Relaxed structures: Pb2SnTi3O9

In Pb2SnTi3O9, every Ti atom was replaced by Zr, Nb or Hf. Each began in the structure of Pb2SnTi3O9, and the atoms and the lattice relaxed within its symmetry.

Pb2SnNb3O9 (P4/mmm), held on the lattice of Pb2SnTi3O9, relaxed in PBE (VASP):
{"group": "P4/mmm", "cell": {"a": 3.962, "c": 11.884}, "sites": [["Nb", "1c", 0.5, 0.5, 0], ["Nb", "2h", 0.5, 0.5, 0.3341], ["O", "1d", 0.5, 0.5, 0.5], ["O", "2f", 0, 0.5, 0], ["O", "2h", 0.5, 0.5, 0.1668], ["O", "4i", 0, 0.5, 0.3338], ["Pb", "2g", 0, 0, 0.1677], ["Sn", "1b", 0, 0, 0.5]]}
